Relaxed structures: In2Al2AsSb3

In In2Al2AsSb3, every As atom was replaced by N or P. Each began in the structure of In2Al2AsSb3, and the atoms and the lattice relaxed within its symmetry.

In2Al2AsSb3 (Pmm2), relaxed in r2SCAN (our DFT code):
{"group": "Pmm2", "cell": {"a": 4.401, "b": 4.424, "c": 12.493}, "sites": [["Al", "1a", 0, 0, 0.5045], ["Al", "1a", 0, 0, 0.9871], ["As", "1c", 0.5, 0, 0.8849], ["In", "1d", 0.5, 0.5, 0.2451], ["In", "1d", 0.5, 0.5, 0.7639], ["Sb", "1b", 0, 0.5, 0.1067], ["Sb", "1b", 0, 0.5, 0.6249], ["Sb", "1c", 0.5, 0, 0.3829]]}

In2Al2AsSb3 (Pmm2), relaxed in TM (VASP):
{"group": "Pmm2", "cell": {"a": 4.371, "b": 4.4, "c": 12.41}, "sites": [["Al", "1a", 0, 0, 0.5047], ["Al", "1a", 0, 0, 0.9866], ["As", "1c", 0.5, 0, 0.8852], ["In", "1d", 0.5, 0.5, 0.2452], ["In", "1d", 0.5, 0.5, 0.7641], ["Sb", "1b", 0, 0.5, 0.1063], ["Sb", "1b", 0, 0.5, 0.6249], ["Sb", "1c", 0.5, 0, 0.383]]}

In2Al2AsSb3 (Pmm2), relaxed in LDA (CP2K):
{"group": "Pmm2", "cell": {"a": 4.353, "b": 4.371, "c": 12.319}, "sites": [["Al", "1a", 0, 0, 0.5042], ["Al", "1a", 0, 0, 0.9875], ["As", "1c", 0.5, 0, 0.885], ["In", "1d", 0.5, 0.5, 0.2451], ["In", "1d", 0.5, 0.5, 0.7635], ["Sb", "1b", 0, 0.5, 0.1071], ["Sb", "1b", 0, 0.5, 0.6248], ["Sb", "1c", 0.5, 0, 0.3828]]}

In2Al2NSb3 (Pmm2), relaxed in r2SCAN (our DFT code):
{"group": "Pmm2", "cell": {"a": 4.055, "b": 4.332, "c": 11.787}, "sites": [["Al", "1a", 0, 0, 0.5203], ["Al", "1a", 0, 0, 0.9445], ["In", "1d", 0.5, 0.5, 0.2316], ["In", "1d", 0.5, 0.5, 0.8122], ["N", "1c", 0.5, 0, 0.8922], ["Sb", "1b", 0, 0.5, 0.0726], ["Sb", "1b", 0, 0.5, 0.6476], ["Sb", "1c", 0.5, 0, 0.3789]]}

In2Al2NSb3 (Pmm2), relaxed in PBEsol (our DFT code):
{"group": "Pmm2", "cell": {"a": 3.948, "b": 4.385, "c": 11.766}, "sites": [["Al", "1a", 0, 0, 0.5228], ["Al", "1a", 0, 0, 0.9412], ["In", "1d", 0.5, 0.5, 0.2329], ["In", "1d", 0.5, 0.5, 0.8192], ["N", "1c", 0.5, 0, 0.892], ["Sb", "1b", 0, 0.5, 0.068], ["Sb", "1b", 0, 0.5, 0.6473], ["Sb", "1c", 0.5, 0, 0.3766]]}

In2Al2NSb3 (Pmm2), relaxed in LDA (CP2K):
{"group": "Pmm2", "cell": {"a": 3.939, "b": 4.336, "c": 11.672}, "sites": [["Al", "1a", 0, 0, 0.5215], ["Al", "1a", 0, 0, 0.9433], ["In", "1d", 0.5, 0.5, 0.2328], ["In", "1d", 0.5, 0.5, 0.8167], ["N", "1c", 0.5, 0, 0.8925], ["Sb", "1b", 0, 0.5, 0.0696], ["Sb", "1b", 0, 0.5, 0.6464], ["Sb", "1c", 0.5, 0, 0.3772]]}

In2Al2PSb3 (Pmm2), relaxed in r2SCAN (our DFT code):
{"group": "Pmm2", "cell": {"a": 4.356, "b": 4.392, "c": 12.391}, "sites": [["Al", "1a", 0, 0, 0.5066], ["Al", "1a", 0, 0, 0.9813], ["In", "1d", 0.5, 0.5, 0.2429], ["In", "1d", 0.5, 0.5, 0.7702], ["P", "1c", 0.5, 0, 0.8853], ["Sb", "1b", 0, 0.5, 0.1024], ["Sb", "1b", 0, 0.5, 0.6287], ["Sb", "1c", 0.5, 0, 0.3827]]}

In2Al2PSb3 (Pmm2), relaxed in PBEsol (our DFT code):
{"group": "Pmm2", "cell": {"a": 4.342, "b": 4.376, "c": 12.315}, "sites": [["Al", "1a", 0, 0, 0.5067], ["Al", "1a", 0, 0, 0.9807], ["In", "1d", 0.5, 0.5, 0.2427], ["In", "1d", 0.5, 0.5, 0.7707], ["P", "1c", 0.5, 0, 0.8853], ["Sb", "1b", 0, 0.5, 0.1022], ["Sb", "1b", 0, 0.5, 0.6293], ["Sb", "1c", 0.5, 0, 0.3824]]}

In2Al2PSb3 (Pmm2), relaxed in TM (VASP):
{"group": "Pmm2", "cell": {"a": 4.325, "b": 4.371, "c": 12.294}, "sites": [["Al", "1a", 0, 0, 0.5069], ["Al", "1a", 0, 0, 0.9802], ["In", "1d", 0.5, 0.5, 0.2425], ["In", "1d", 0.5, 0.5, 0.7714], ["P", "1c", 0.5, 0, 0.886], ["Sb", "1b", 0, 0.5, 0.1013], ["Sb", "1b", 0, 0.5, 0.6291], ["Sb", "1c", 0.5, 0, 0.3825]]}

In2Al2PSb3 (Pmm2), relaxed in LDA (CP2K):
{"group": "Pmm2", "cell": {"a": 4.308, "b": 4.339, "c": 12.211}, "sites": [["Al", "1a", 0, 0, 0.5065], ["Al", "1a", 0, 0, 0.9814], ["In", "1d", 0.5, 0.5, 0.2428], ["In", "1d", 0.5, 0.5, 0.7701], ["P", "1c", 0.5, 0, 0.8854], ["Sb", "1b", 0, 0.5, 0.1025], ["Sb", "1b", 0, 0.5, 0.6288], ["Sb", "1c", 0.5, 0, 0.3826]]}

In2Al2PSb3 (Pmm2), held on the lattice of In2Al2AsSb3, relaxed in r2SCAN (our DFT code):
{"group": "Pmm2", "cell": {"a": 4.404, "b": 4.427, "c": 12.475}, "sites": [["Al", "1a", 0, 0, 0.5064], ["Al", "1a", 0, 0, 0.9814], ["In", "1d", 0.5, 0.5, 0.2428], ["In", "1d", 0.5, 0.5, 0.7698], ["P", "1c", 0.5, 0, 0.8852], ["Sb", "1b", 0, 0.5, 0.1027], ["Sb", "1b", 0, 0.5, 0.6288], ["Sb", "1c", 0.5, 0, 0.3828]]}

In2Al2PSb3 (Pmm2), held on the lattice of In2Al2AsSb3, relaxed in PBEsol (our DFT code):
{"group": "Pmm2", "cell": {"a": 4.392, "b": 4.413, "c": 12.396}, "sites": [["Al", "1a", 0, 0, 0.5065], ["Al", "1a", 0, 0, 0.9809], ["In", "1d", 0.5, 0.5, 0.2426], ["In", "1d", 0.5, 0.5, 0.7703], ["P", "1c", 0.5, 0, 0.8853], ["Sb", "1b", 0, 0.5, 0.1026], ["Sb", "1b", 0, 0.5, 0.6294], ["Sb", "1c", 0.5, 0, 0.3825]]}

In2Al2PSb3 (Pmm2), held on the lattice of In2Al2AsSb3, relaxed in LDA (CP2K):
{"group": "Pmm2", "cell": {"a": 4.358, "b": 4.375, "c": 12.294}, "sites": [["Al", "1a", 0, 0, 0.5063], ["Al", "1a", 0, 0, 0.9815], ["In", "1d", 0.5, 0.5, 0.2427], ["In", "1d", 0.5, 0.5, 0.7697], ["P", "1c", 0.5, 0, 0.8853], ["Sb", "1b", 0, 0.5, 0.1029], ["Sb", "1b", 0, 0.5, 0.6289], ["Sb", "1c", 0.5, 0, 0.3826]]}
